Relaxed structures from a DFT study of Sn on Zr's site in ZrO2 (Pca21)

They can include metastable forms and reference structures, such as a clean host or a free molecule. Learned potentials proposed many of the starting structures, and made any amorphous part.

A periodic cell (O128SnZr63, charge -2), relaxed in r2SCAN:
192
Lattice="0 10.1442 10.1948 0 10.1442 -10.1948 -10.5722 10.1442 0" pbc="T T T"
O -3.875 15.045 -8.907
O -6.503 15.398 -8.923
O -1.366 10.233 -8.824
O -9.083 20.014 -8.821
O -1.921 13.021 -8.38
O -7.182 18.063 -8.352
Zr -0.165 8.967 -7.652
Zr -2.81 11.309 -7.664
Zr -5.446 14.038 -7.655
Zr -8.091 16.4 -7.653
O -4.07 15.03 -6.366
O -6.71 15.402 -6.369
O -1.417 10.354 -6.327
O -9.36 20.093 -6.323
O -0.711 7.958 -5.81
O -3.345 12.331 -5.807
O -5.984 13.024 -5.837
O -0.703 13.058 -5.769
O -8.629 17.402 -5.811
O -3.358 17.412 -5.827
O -5.994 18.102 -5.804
O -8.592 22.442 -5.711
Zr -2.474 8.966 -5.098
Zr -5.12 11.332 -5.102
Zr -7.757 14.028 -5.097
Zr -2.484 14.029 -5.091
Zr -10.407 16.403 -5.11
Zr -5.125 16.404 -5.101
Zr -7.776 19.108 -5.092
Zr -10.407 21.482 -5.092
O -1.228 5.273 -3.839
O -3.856 9.963 -3.822
O -6.498 10.32 -3.827
O -1.212 10.34 -3.802
O -9.131 15.049 -3.832
O -3.858 15.035 -3.82
O -6.499 15.413 -3.82
O -1.213 15.394 -3.816
O -9.149 20.1 -3.798
O -3.867 20.087 -3.821
O -6.509 20.487 -3.814
O -9.144 25.181 -3.804
O -1.939 7.977 -3.261
O -4.567 12.334 -3.272
O -7.182 13.015 -3.311
O -1.943 13.037 -3.251
O -9.873 17.413 -3.277
O -4.584 17.407 -3.269
O -7.233 18.112 -3.263
O -1.916 18.055 -3.332
O -9.878 22.474 -3.235
O -7.229 23.193 -3.243
Zr -0.171 3.909 -2.563
Zr -2.82 6.278 -2.572
Zr -5.444 8.976 -2.55
Zr -2.797 11.327 -2.551
Zr -5.442 14.031 -2.556
Zr -8.094 16.404 -2.557
Zr -2.8 16.401 -2.559
Zr -8.097 21.481 -2.552
Zr -0.157 8.968 -2.545
Zr -8.094 11.309 -2.549
Zr -0.161 14.04 -2.545
Zr -5.46 19.107 -2.549
O -1.605 20.282 -1.386
O -1.444 5.404 -1.288
O -4.048 9.959 -1.274
O -1.42 10.346 -1.267
O -6.639 10.382 -1.267
O -4.057 15.027 -1.275
O -9.346 15.079 -1.292
O -6.701 15.421 -1.28
O -1.425 15.405 -1.271
O -9.361 20.114 -1.268
O -4.152 20.124 -1.264
O -6.743 20.477 -1.268
O -9.356 25.159 -1.264
O -0.735 3.146 -0.753
O -8.514 12.412 -0.823
O -3.371 7.287 -0.731
O -5.997 7.959 -0.744
O -0.694 7.996 -0.695
O -3.329 12.325 -0.716
O -0.704 13.034 -0.715
O -5.923 13.079 -0.701
O -8.648 17.425 -0.732
O -3.364 17.397 -0.743
O -6.004 18.098 -0.715
O -0.689 18.08 -0.704
O -8.633 22.478 -0.709
O -3.335 22.474 -0.718
O -5.991 23.181 -0.727
O -8.596 27.474 -0.648
Zr -2.485 3.927 -0.025
Zr -5.131 6.269 -0.002
Zr -7.767 8.98 -0.012
Zr -2.481 8.969 -0.008
Zr -5.117 11.339 -0.005
Sn -10.455 11.445 0.04
Zr -7.753 14.049 -0.012
Zr -2.479 14.035 -0.007
Zr -10.424 16.403 -0.016
Zr -5.122 16.396 -0.011
Zr -7.779 19.109 -0.007
Zr -2.514 19.089 0.019
Zr -10.414 21.477 -0.006
Zr -5.143 21.481 0
Zr -7.767 24.184 -0.008
Zr -10.405 26.543 0.016
O -1.242 5.292 1.278
O -3.856 9.961 1.277
O -6.485 10.325 1.279
O -1.22 10.341 1.275
O -9.162 15.025 1.273
O -3.869 15.019 1.273
O -6.504 15.423 1.286
O -1.215 15.371 1.275
O -9.157 20.1 1.268
O -3.928 20.084 1.274
O -6.528 20.484 1.278
O -9.141 25.149 1.289
O -4.569 7.272 1.816
O -1.943 7.967 1.827
O -4.574 12.332 1.844
O -7.205 13.018 1.811
O -1.938 13.02 1.828
O -9.866 17.405 1.826
O -4.582 17.403 1.822
O -1.913 18.01 1.817
O -7.235 18.102 1.83
O -9.867 22.471 1.826
O -4.575 22.482 1.825
O -7.215 23.168 1.817
O -9.872 27.517 1.864
O -9.818 12.36 2.062
Zr -2.811 6.264 2.544
Zr -5.45 8.959 2.547
Zr -0.164 8.963 2.53
Zr -2.806 11.326 2.546
Zr -5.461 14.028 2.542
Zr -0.159 14.028 2.548
Zr -8.103 16.396 2.545
Zr -2.809 16.378 2.548
Zr -5.462 19.103 2.535
Zr -8.095 21.472 2.535
Zr -0.186 3.91 2.567
Zr -8.093 11.315 2.57
O -1.436 5.271 3.839
O -4.067 9.957 3.827
O -6.704 10.321 3.838
O -1.423 10.329 3.816
O -9.357 15.035 3.843
O -4.08 15.019 3.831
O -6.72 15.403 3.828
O -1.426 15.399 3.822
O -9.355 20.104 3.799
O -4.068 20.096 3.825
O -6.712 20.48 3.824
O -9.359 25.169 3.831
O -0.702 7.952 4.353
O -3.35 12.325 4.383
O -5.994 13.028 4.378
O -0.714 13.029 4.369
O -8.641 17.409 4.376
O -3.349 17.402 4.383
O -5.996 18.096 4.364
O -8.635 22.487 4.353
Zr -2.469 8.958 5.092
Zr -5.127 11.324 5.09
Zr -7.77 14.037 5.112
Zr -2.483 14.029 5.095
Zr -10.412 16.413 5.115
Zr -5.131 16.402 5.087
Zr -7.772 19.109 5.089
Zr -10.408 21.47 5.083
O -9.158 20.129 6.313
O -1.214 10.34 6.353
O -3.869 15.03 6.373
O -6.502 15.411 6.377
O -4.602 12.334 6.915
O -1.946 13.027 6.913
O -9.863 17.406 6.941
O -4.591 17.42 6.908
O -7.222 18.1 6.913
O -9.86 22.498 6.905
Zr -2.825 11.316 7.638
Zr -5.449 14.04 7.639
Zr -0.159 8.981 7.676
Zr -8.093 16.418 7.666
O -9.149 19.896 8.798
O -4.071 15.045 8.92
O -6.702 15.404 8.921

A periodic cell (O128SnZr63, charge -1, atomic moments summing to 0.9 μB), relaxed in r2SCAN:
192
Lattice="0 10.1442 10.1948 0 10.1442 -10.1948 -10.5722 10.1442 0" pbc="T T T"
O -1.277 10.309 -8.891
O -3.87 15.039 -8.91
O -6.503 15.403 -8.918
O -9.119 20.08 -8.877
O -1.933 13.036 -8.363
O -7.209 18.088 -8.359
Zr -0.163 8.968 -7.655
Zr -2.804 11.323 -7.66
Zr -5.448 14.034 -7.651
Zr -8.092 16.404 -7.65
O -1.421 10.342 -6.355
O -4.072 15.03 -6.366
O -6.712 15.402 -6.366
O -9.356 20.099 -6.349
O -0.708 7.957 -5.816
O -3.348 12.333 -5.813
O -5.99 13.027 -5.823
O -0.704 13.043 -5.797
O -8.634 17.403 -5.814
O -3.359 17.411 -5.827
O -5.996 18.1 -5.815
O -8.617 22.466 -5.776
Zr -2.476 8.965 -5.102
Zr -5.121 11.329 -5.104
Zr -7.767 14.03 -5.096
Zr -2.482 14.03 -5.096
Zr -10.41 16.401 -5.102
Zr -5.125 16.403 -5.098
Zr -7.774 19.105 -5.096
Zr -10.408 21.478 -5.1
O -1.22 5.263 -3.824
O -3.857 9.96 -3.821
O -6.501 10.327 -3.822
O -1.214 10.335 -3.814
O -9.141 15.037 -3.822
O -3.859 15.031 -3.819
O -6.502 15.406 -3.818
O -1.212 15.396 -3.816
O -9.148 20.102 -3.81
O -3.863 20.092 -3.82
O -6.506 20.48 -3.816
O -9.144 25.179 -3.81
O -1.936 7.962 -3.269
O -4.574 12.333 -3.273
O -7.208 13.024 -3.281
O -1.939 13.03 -3.264
O -9.868 17.41 -3.274
O -4.583 17.406 -3.27
O -7.228 18.104 -3.269
O -1.925 18.072 -3.311
O -9.871 22.476 -3.258
O -7.227 23.18 -3.261
Zr -2.808 6.263 -2.557
Zr -5.445 8.967 -2.551
Zr -2.799 11.328 -2.552
Zr -5.447 14.031 -2.55
Zr -8.095 16.4 -2.553
Zr -2.8 16.403 -2.556
Zr -8.095 21.475 -2.551
Zr -0.166 3.889 -2.55
Zr -0.159 8.965 -2.549
Zr -8.098 11.312 -2.548
Zr -0.162 14.033 -2.547
Zr -5.455 19.106 -2.549
O -1.434 5.309 -1.275
O -4.058 9.957 -1.273
O -1.423 10.336 -1.271
O -6.672 10.356 -1.269
O -4.064 15.028 -1.27
O -9.351 15.051 -1.278
O -6.707 15.414 -1.274
O -1.427 15.402 -1.27
O -9.36 20.107 -1.269
O -4.115 20.113 -1.267
O -1.519 20.372 -1.341
O -6.73 20.476 -1.269
O -9.357 25.165 -1.267
O -0.719 3 -0.719
O -3.358 7.271 -0.726
O -5.996 7.957 -0.735
O -0.705 7.969 -0.715
O -3.343 12.331 -0.722
O -8.587 12.36 -0.749
O -5.967 13.049 -0.712
O -0.707 13.029 -0.719
O -8.644 17.415 -0.727
O -3.36 17.404 -0.736
O -6.001 18.099 -0.719
O -0.703 18.082 -0.716
O -8.636 22.479 -0.717
O -3.347 22.474 -0.718
O -5.995 23.176 -0.726
O -8.615 27.511 -0.685
Zr -2.485 3.899 -0.008
Zr -5.129 6.263 -0.006
Zr -7.772 8.975 -0.013
Zr -2.481 8.965 -0.006
Zr -5.121 11.333 -0.006
Zr -7.758 14.043 -0.006
Zr -2.48 14.033 -0.005
Zr -10.417 16.4 -0.01
Zr -5.123 16.4 -0.008
Zr -7.775 19.106 -0.006
Zr -2.491 19.106 -0.004
Zr -10.412 21.475 -0.006
Zr -5.135 21.476 -0.003
Zr -7.769 24.181 -0.005
Zr -10.407 26.546 0.004
Sn -10.396 11.413 0.067
O -1.229 5.281 1.282
O -3.859 9.96 1.277
O -6.493 10.332 1.28
O -1.218 10.336 1.274
O -9.153 15.031 1.278
O -3.861 15.029 1.277
O -6.503 15.414 1.283
O -1.216 15.395 1.279
O -9.151 20.103 1.273
O -3.889 20.095 1.276
O -6.514 20.479 1.278
O -9.143 25.164 1.285
O -4.576 7.268 1.819
O -1.941 7.963 1.825
O -4.575 12.336 1.832
O -7.212 13.028 1.823
O -1.936 13.026 1.827
O -9.865 17.408 1.823
O -4.578 17.406 1.823
O -7.226 18.103 1.827
O -1.928 18.075 1.828
O -9.866 22.477 1.825
O -4.577 22.481 1.825
O -7.218 23.17 1.821
O -9.868 27.54 1.843
O -9.84 12.358 1.93
Zr -2.808 6.262 2.543
Zr -5.451 8.96 2.544
Zr -0.163 8.963 2.536
Zr -2.805 11.328 2.543
Zr -5.451 14.034 2.543
Zr -0.16 14.032 2.546
Zr -8.096 16.403 2.546
Zr -2.804 16.398 2.547
Zr -5.451 19.106 2.54
Zr -8.093 21.474 2.54
Zr -0.177 3.912 2.562
Zr -8.08 11.326 2.563
O -1.434 5.269 3.836
O -4.069 9.959 3.826
O -6.706 10.326 3.836
O -1.424 10.331 3.818
O -9.357 15.037 3.838
O -4.073 15.028 3.83
O -6.716 15.405 3.829
O -1.427 15.403 3.827
O -9.355 20.104 3.811
O -4.066 20.101 3.824
O -6.711 20.479 3.825
O -9.36 25.173 3.83
O -0.705 7.954 4.359
O -3.351 12.332 4.376
O -5.994 13.028 4.374
O -0.71 13.029 4.371
O -8.638 17.41 4.375
O -3.349 17.407 4.378
O -5.994 18.099 4.369
O -8.636 22.483 4.363
Zr -2.474 8.96 5.092
Zr -5.124 11.328 5.096
Zr -7.768 14.037 5.104
Zr -2.481 14.03 5.097
Zr -10.413 16.413 5.11
Zr -5.126 16.403 5.092
Zr -7.768 19.11 5.09
Zr -10.409 21.471 5.087
O -9.151 20.117 6.34
O -1.214 10.335 6.356
O -3.862 15.031 6.376
O -6.501 15.408 6.376
O -4.591 12.335 6.919
O -1.94 13.027 6.92
O -9.861 17.406 6.934
O -4.58 17.411 6.917
O -7.221 18.101 6.918
O -9.862 22.486 6.916
Zr -2.809 11.316 7.641
Zr -5.449 14.035 7.641
Zr -0.16 8.98 7.664
Zr -8.092 16.411 7.657
O -4.072 15.035 8.923
O -6.708 15.402 8.925
O -9.254 20.004 8.868

A periodic cell (O64SnZr31, charge +2), relaxed in r2SCAN:
96
Lattice="10.5722 0 0 5.2861 -10.1442 0 5.2861 0 -10.1948" pbc="T T T"
Zr 16.001 -8.96 -10.184
Zr 18.668 -6.304 -10.184
Zr 13.419 -6.193 -10.18
Zr 8.094 -1.195 -10.184
Sn 11.027 -8.791 -10.116
Zr 13.181 -1.378 -10.088
O 19.834 -9.822 -9.866
O 14.65 -9.957 -8.874
O 17.299 -5.279 -8.919
O 11.99 -5.231 -8.907
O 9.365 -4.891 -8.896
O 14.635 -4.833 -8.905
O 6.691 -0.152 -8.872
O 12.024 -0.127 -8.846
O 11.407 -2.752 -8.526
O 16.538 -7.906 -8.375
O 8.664 -7.297 -8.368
O 6.039 -2.919 -8.422
O 8.672 -2.208 -8.397
O 11.296 -7.948 -8.294
O 13.916 -7.233 -8.349
O 14.003 -2.097 -8.312
Zr 7.789 -3.913 -7.657
Zr 13.114 -8.942 -7.574
Zr 18.223 -8.85 -7.55
Zr 10.41 -6.228 -7.618
Zr 15.686 -6.222 -7.635
Zr 13.055 -3.868 -7.635
Zr 10.419 -1.183 -7.617
Zr 5.274 -1.342 -7.485
O 9.184 -9.978 -6.621
O 6.524 -5.257 -6.362
O 11.798 -5.224 -6.371
O 9.153 -4.882 -6.352
O 14.443 -4.856 -6.354
O 14.425 -9.962 -6.271
O 6.54 -0.169 -6.315
O 11.75 -0.158 -6.312
O 7.155 -2.816 -5.911
O 12.481 -2.84 -5.869
O 7.185 -7.962 -5.76
O 12.502 -7.93 -5.801
O 9.843 -7.269 -5.83
O 15.148 -7.268 -5.817
O 4.583 -2.189 -5.761
O 9.843 -2.219 -5.848
Zr 10.742 -8.946 -5.122
Zr 8.107 -6.254 -5.076
Zr 13.391 -6.241 -5.088
Zr 5.457 -3.927 -5.067
Zr 10.734 -3.885 -5.08
Zr 13.353 -1.155 -5.141
Zr 15.964 -8.971 -4.999
Zr 8.093 -1.214 -5.034
O 9.333 -9.949 -3.906
O 6.705 -5.276 -3.823
O 12.01 -5.259 -3.817
O 9.359 -4.907 -3.819
O 14.649 -4.901 -3.799
O 6.691 -0.192 -3.79
O 12.002 -0.22 -3.796
O 14.631 -9.987 -3.645
O 11.273 -7.96 -3.288
O 8.652 -7.269 -3.274
O 13.929 -7.296 -3.285
O 6.018 -2.885 -3.297
O 11.286 -2.902 -3.276
O 3.34 -2.192 -3.317
O 8.661 -2.243 -3.285
O 6.009 -7.967 -3.239
Zr 7.782 -8.977 -2.584
Zr 7.77 -3.929 -2.574
Zr 13.076 -3.889 -2.554
Zr 5.098 -1.2 -2.58
Zr 12.974 -8.931 -2.538
Zr 5.126 -6.287 -2.536
Zr 10.421 -6.257 -2.534
Zr 10.442 -1.265 -2.462
O 9.121 -9.98 -1.281
O 6.507 -5.3 -1.271
O 11.812 -5.256 -1.273
O 3.853 -4.933 -1.254
O 9.167 -4.885 -1.277
O 6.434 -0.23 -1.225
O 1.159 -0.102 -1.236
O 14.317 -10.025 -1.143
O 7.179 -2.975 -0.786
O 1.88 -2.818 -0.785
O 4.533 -2.24 -0.774
O 12.484 -7.962 -0.744
O 7.347 -7.912 -0.732
O 4.617 -7.307 -0.713
O 9.894 -7.244 -0.709
O 9.783 -2.235 -0.71
Zr 5.414 -3.933 -0.037
Zr 10.75 -3.899 -0.033

A periodic cell (O64SnZr31, charge +2), relaxed in HSE06:
96
Lattice="10.5722 0 0 5.2861 -10.1442 0 5.2861 0 -10.1948" pbc="T T T"
Zr 16.012 -8.946 -10.183
Zr 10.72 -3.902 -10.176
Zr 15.998 -3.821 -10.173
Zr 8.127 -1.207 -10.188
Zr 13.327 -1.201 -10.165
Zr 18.495 -6.187 -10.094
Zr 13.431 -6.112 -10.146
Sn 10.695 -9.242 -10.016
O 14.664 -9.967 -8.914
O 11.979 -5.252 -8.903
O 17.256 -5.202 -8.87
O 9.336 -4.903 -8.902
O 14.637 -4.882 -8.897
O 6.727 -0.238 -8.888
O 12.002 -0.149 -8.9
O 19.904 -10.046 -8.839
O 16.604 -7.874 -8.454
O 8.711 -7.34 -8.53
O 11.288 -8.004 -8.414
O 13.924 -7.278 -8.417
O 11.276 -2.863 -8.402
O 8.65 -2.2 -8.388
O 13.908 -2.226 -8.362
O 5.988 -2.876 -8.345
Zr 18.329 -8.951 -7.629
Zr 13.059 -8.946 -7.62
Zr 10.402 -6.287 -7.649
Zr 15.669 -6.262 -7.606
Zr 7.773 -3.852 -7.595
Zr 13.013 -3.878 -7.603
Zr 10.402 -1.193 -7.621
Zr 5.107 -1.252 -7.55
O 14.401 -9.98 -6.354
O 6.468 -5.236 -6.352
O 9.114 -4.925 -6.356
O 11.756 -0.171 -6.356
O 9.099 -9.988 -6.336
O 11.743 -5.257 -6.344
O 14.385 -4.912 -6.348
O 6.473 -0.168 -6.343
O 12.478 -7.925 -5.854
O 17.751 -7.911 -5.92
O 9.814 -7.315 -5.903
O 15.104 -7.289 -5.855
O 12.464 -2.87 -5.831
O 7.189 -2.846 -5.829
O 4.533 -2.22 -5.803
O 9.829 -2.223 -5.832
Zr 10.724 -8.955 -5.093
Zr 16.004 -8.954 -5.105
Zr 8.086 -6.282 -5.103
Zr 13.356 -6.265 -5.067
Zr 5.442 -3.884 -5.093
Zr 10.719 -3.89 -5.071
Zr 8.083 -1.173 -5.072
Zr 13.351 -1.207 -5.081
O 9.352 -9.973 -3.81
O 14.66 -9.966 -3.795
O 6.722 -5.233 -3.827
O 12.022 -5.242 -3.781
O 9.359 -4.906 -3.802
O 14.654 -4.872 -3.81
O 6.712 -0.166 -3.806
O 11.999 -0.187 -3.808
O 6.095 -7.901 -3.424
O 11.321 -7.906 -3.315
O 8.686 -7.309 -3.342
O 14.02 -7.295 -3.255
O 6.013 -2.853 -3.297
O 11.3 -2.87 -3.257
O 3.348 -2.212 -3.266
O 8.659 -2.179 -3.261
Zr 5.22 -6.215 -2.667
Zr 7.785 -8.996 -2.629
Zr 13.051 -8.947 -2.549
Zr 10.398 -6.259 -2.544
Zr 7.76 -3.852 -2.543
Zr 13.057 -3.898 -2.51
Zr 5.12 -1.19 -2.546
Zr 10.407 -1.188 -2.538
O 9.106 -9.959 -1.261
O 6.501 -5.176 -1.295
O 9.146 -4.832 -1.25
O 6.469 -0.153 -1.254
O 14.414 -9.907 -1.2
O 3.856 -5.153 -1.246
O 11.72 -5.226 -1.23
O 1.216 -0.115 -1.244
O 7.033 -7.715 -0.889
O 5.595 -7.519 -0.862
O 12.537 -7.888 -0.775
O 9.736 -7.305 -0.774
O 4.545 -2.258 -0.774
O 1.935 -2.889 -0.71
O 7.202 -2.854 -0.734
O 9.864 -2.135 -0.705

A periodic cell (O64SnZr31), relaxed in HSE06:
96
Lattice="10.5722 0 0 5.2861 -10.1442 0 5.2861 0 -10.1948" pbc="T T T"
Zr 16.016 -8.959 -10.187
Zr 13.379 -6.252 -10.178
Zr 18.663 -6.283 -10.174
Zr 10.736 -3.891 -10.187
Zr 16.022 -3.888 -10.19
Zr 8.094 -1.196 -10.181
Sn 10.786 -8.927 -10.128
O 19.975 -9.944 -8.965
O 14.666 -9.977 -8.911
O 12.018 -5.236 -8.907
O 17.302 -5.246 -8.91
O 9.373 -4.896 -8.907
O 14.658 -4.891 -8.907
O 6.738 -0.157 -8.907
O 12.027 -0.165 -8.913
O 11.297 -7.922 -8.36
O 16.578 -7.935 -8.386
O 8.644 -7.261 -8.361
O 13.939 -7.274 -8.38
O 6.011 -2.863 -8.387
O 11.297 -2.862 -8.388
O 8.649 -2.203 -8.38
O 13.938 -2.177 -8.376
Zr 13.074 -8.952 -7.623
Zr 18.342 -8.947 -7.643
Zr 15.699 -6.254 -7.637
Zr 10.409 -6.244 -7.625
Zr 7.767 -3.887 -7.637
Zr 13.055 -3.871 -7.635
Zr 5.134 -1.185 -7.646
Zr 10.419 -1.189 -7.637
O 9.135 -9.973 -6.386
O 14.424 -9.975 -6.365
O 6.487 -5.245 -6.36
O 11.776 -5.235 -6.359
O 9.128 -4.897 -6.356
O 14.417 -4.897 -6.36
O 6.495 -0.175 -6.364
O 11.779 -0.172 -6.362
O 7.214 -7.942 -5.835
O 12.501 -7.938 -5.833
O 9.857 -7.273 -5.823
O 15.142 -7.281 -5.84
O 7.21 -2.871 -5.835
O 12.497 -2.863 -5.835
O 4.572 -2.203 -5.838
O 9.857 -2.207 -5.839
Zr 10.74 -8.958 -5.091
Zr 16.024 -8.959 -5.092
Zr 8.094 -6.263 -5.083
Zr 13.384 -6.258 -5.084
Zr 5.448 -3.886 -5.085
Zr 10.736 -3.881 -5.079
Zr 8.094 -1.193 -5.09
Zr 13.384 -1.186 -5.095
O 9.37 -9.976 -3.825
O 14.66 -9.979 -3.83
O 6.728 -5.249 -3.811
O 12.02 -5.246 -3.813
O 9.375 -4.908 -3.811
O 14.663 -4.91 -3.808
O 6.727 -0.177 -3.817
O 12.016 -0.183 -3.805
O 6.006 -7.941 -3.296
O 11.283 -7.941 -3.29
O 8.639 -7.281 -3.277
O 13.936 -7.286 -3.288
O 6.004 -2.87 -3.286
O 11.291 -2.874 -3.279
O 3.362 -2.216 -3.295
O 8.648 -2.218 -3.298
Zr 7.754 -8.959 -2.54
Zr 13.052 -8.965 -2.54
Zr 5.126 -6.277 -2.535
Zr 10.407 -6.267 -2.538
Zr 7.765 -3.89 -2.541
Zr 13.053 -3.892 -2.537
Zr 5.116 -1.192 -2.547
Zr 10.397 -1.185 -2.537
O 9.108 -9.989 -1.271
O 14.357 -10.026 -1.309
O 6.484 -5.25 -1.263
O 11.769 -5.249 -1.264
O 3.842 -4.936 -1.259
O 9.126 -4.905 -1.263
O 6.457 -0.175 -1.266
O 1.157 -0.144 -1.247
O 7.208 -7.935 -0.727
O 12.482 -7.944 -0.737
O 4.559 -7.323 -0.722
O 9.842 -7.285 -0.738
O 1.924 -2.865 -0.742
O 7.204 -2.874 -0.744
O 4.559 -2.221 -0.744
O 9.847 -2.224 -0.741
Zr 8.086 -1.191 -0.009

A periodic cell (O64SnZr31, charge -1, net moment 1 μB), relaxed in HSE06:
96
Lattice="10.5722 0 0 5.2861 -10.1442 0 5.2861 0 -10.1948" pbc="T T T"
Zr 13.391 -6.247 -10.193
Zr 16.028 -3.889 -10.186
Zr 13.365 -1.193 -10.193
Sn 10.753 -8.862 -10.116
O 14.65 -9.968 -8.92
O 19.871 -10.002 -8.881
O 12.005 -5.25 -8.919
O 17.292 -5.25 -8.904
O 9.359 -4.883 -8.915
O 14.656 -4.902 -8.912
O 6.75 -0.204 -8.869
O 11.984 -0.185 -8.926
O 16.581 -7.946 -8.378
O 8.652 -7.271 -8.377
O 13.943 -7.281 -8.385
O 5.998 -2.876 -8.37
O 11.291 -2.875 -8.386
O 8.65 -2.21 -8.374
O 13.936 -2.231 -8.376
O 11.318 -7.917 -8.27
Zr 18.337 -8.97 -7.658
Zr 10.402 -1.191 -7.659
Zr 13.062 -8.964 -7.624
Zr 15.698 -6.263 -7.642
Zr 10.393 -6.237 -7.625
Zr 7.761 -3.88 -7.643
Zr 13.048 -3.89 -7.641
Zr 5.119 -1.181 -7.644
O 9.139 -9.961 -6.353
O 14.43 -9.978 -6.37
O 6.484 -5.248 -6.362
O 11.774 -5.245 -6.356
O 9.125 -4.896 -6.36
O 14.417 -4.901 -6.368
O 11.783 -0.18 -6.387
O 6.489 -0.177 -6.348
O 12.52 -7.961 -5.785
O 7.221 -7.944 -5.835
O 9.864 -7.264 -5.813
O 15.146 -7.276 -5.836
O 7.212 -2.871 -5.833
O 12.502 -2.872 -5.827
O 4.571 -2.203 -5.831
O 9.863 -2.206 -5.842
Zr 10.738 -8.957 -5.087
Zr 16.032 -8.963 -5.104
Zr 8.094 -6.268 -5.084
Zr 13.386 -6.262 -5.082
Zr 5.452 -3.885 -5.094
Zr 10.735 -3.877 -5.081
Zr 8.101 -1.193 -5.091
Zr 13.382 -1.184 -5.097
O 12.009 -0.161 -3.856
O 9.37 -9.978 -3.816
O 14.663 -9.969 -3.838
O 6.734 -5.238 -3.821
O 12.016 -5.246 -3.814
O 9.376 -4.906 -3.817
O 14.656 -4.897 -3.824
O 6.726 -0.187 -3.813
O 6.002 -7.937 -3.291
O 11.279 -7.949 -3.274
O 8.65 -7.278 -3.285
O 13.93 -7.275 -3.277
O 5.997 -2.868 -3.287
O 11.285 -2.872 -3.277
O 3.354 -2.2 -3.285
O 8.652 -2.228 -3.318
Zr 7.758 -8.974 -2.542
Zr 13.048 -8.974 -2.547
Zr 5.12 -6.256 -2.543
Zr 10.409 -6.265 -2.545
Zr 7.766 -3.882 -2.549
Zr 13.046 -3.876 -2.538
Zr 5.122 -1.183 -2.54
Zr 10.409 -1.173 -2.524
O 14.313 -10.095 -1.356
O 9.154 -9.945 -1.267
O 11.78 -5.255 -1.271
O 6.493 -5.229 -1.276
O 9.136 -4.893 -1.274
O 3.845 -4.849 -1.276
O 1.308 -0.281 -1.333
O 6.455 -0.167 -1.268
O 7.268 -7.909 -0.763
O 12.517 -7.956 -0.725
O 9.884 -7.252 -0.727
O 4.553 -7.149 -0.738
O 1.937 -2.903 -0.704
O 7.202 -2.87 -0.75
O 4.567 -2.191 -0.734
O 9.86 -2.222 -0.728
Zr 10.73 -8.956 0
Zr 13.379 -6.249 -0.002
Zr 5.442 -3.881 -0.004
Zr 2.795 -1.173 -0.01

A periodic cell (O64SnZr31, charge -2), relaxed in HSE06:
96
Lattice="10.5722 0 0 5.2861 -10.1442 0 5.2861 0 -10.1948" pbc="T T T"
Zr 16.029 -3.886 -10.177
Zr 13.349 -1.204 -10.174
Sn 10.686 -8.831 -10.14
O 14.641 -9.967 -8.921
O 11.995 -5.262 -8.929
O 17.287 -5.258 -8.9
O 9.346 -4.883 -8.924
O 14.66 -4.917 -8.915
O 11.946 -0.2 -8.933
O 19.779 -10.085 -8.805
O 6.777 -0.27 -8.812
O 16.587 -7.954 -8.37
O 8.671 -7.294 -8.4
O 13.953 -7.297 -8.399
O 5.992 -2.895 -8.353
O 11.292 -2.884 -8.386
O 13.945 -2.298 -8.388
O 8.664 -2.23 -8.368
O 11.351 -7.909 -8.134
Zr 18.332 -8.989 -7.664
Zr 10.392 -1.196 -7.671
Zr 13.047 -8.977 -7.619
Zr 15.694 -6.271 -7.649
Zr 10.385 -6.245 -7.622
Zr 7.756 -3.883 -7.648
Zr 13.044 -3.913 -7.643
Zr 5.116 -1.185 -7.639
O 14.435 -9.987 -6.369
O 6.483 -5.252 -6.363
O 11.772 -5.256 -6.351
O 9.122 -4.895 -6.361
O 14.418 -4.909 -6.375
O 11.787 -0.187 -6.4
O 9.143 -9.95 -6.32
O 6.482 -0.183 -6.322
O 7.224 -7.944 -5.84
O 9.867 -7.254 -5.799
O 15.147 -7.275 -5.84
O 7.213 -2.869 -5.833
O 12.503 -2.878 -5.822
O 4.566 -2.205 -5.829
O 9.865 -2.209 -5.842
O 12.546 -7.989 -5.721
Zr 10.737 -8.952 -5.081
Zr 16.035 -8.965 -5.112
Zr 8.096 -6.273 -5.083
Zr 13.385 -6.267 -5.079
Zr 5.454 -3.882 -5.103
Zr 10.733 -3.877 -5.083
Zr 8.102 -1.19 -5.088
Zr 13.38 -1.182 -5.091
O 12.003 -0.145 -3.886
O 9.373 -9.979 -3.804
O 14.665 -9.959 -3.84
O 6.742 -5.222 -3.833
O 12.011 -5.245 -3.813
O 9.375 -4.9 -3.822
O 14.651 -4.887 -3.841
O 6.726 -0.191 -3.801
O 11.274 -7.952 -3.256
O 6.001 -7.924 -3.302
O 8.667 -7.278 -3.307
O 13.927 -7.264 -3.275
O 5.991 -2.861 -3.292
O 11.275 -2.866 -3.279
O 3.349 -2.19 -3.281
O 8.653 -2.233 -3.334
Zr 10.41 -6.26 -2.55
Zr 5.118 -6.233 -2.556
Zr 7.765 -3.877 -2.555
Zr 7.761 -8.975 -2.543
Zr 13.041 -8.97 -2.55
Zr 13.036 -3.86 -2.541
Zr 5.124 -1.173 -2.529
Zr 10.41 -1.168 -2.515
O 1.398 -0.371 -1.401
O 8.967 -0.021 -1.391
O 9.171 -9.914 -1.259
O 11.788 -5.252 -1.276
O 6.497 -5.202 -1.292
O 9.141 -4.881 -1.283
O 3.846 -4.755 -1.292
O 6.439 -0.152 -1.265
O 7.338 -7.855 -0.84
O 4.534 -7.001 -0.783
O 7.194 -2.865 -0.759
O 12.545 -7.964 -0.717
O 9.927 -7.221 -0.72
O 1.937 -2.919 -0.676
O 4.575 -2.163 -0.719
O 9.87 -2.223 -0.719
Zr 10.724 -8.949 0
Zr 8.114 -6.242 -0.01
Zr 13.381 -6.222 -0.025
Zr 5.431 -3.88 -0.012
Zr 2.789 -1.162 -0.011
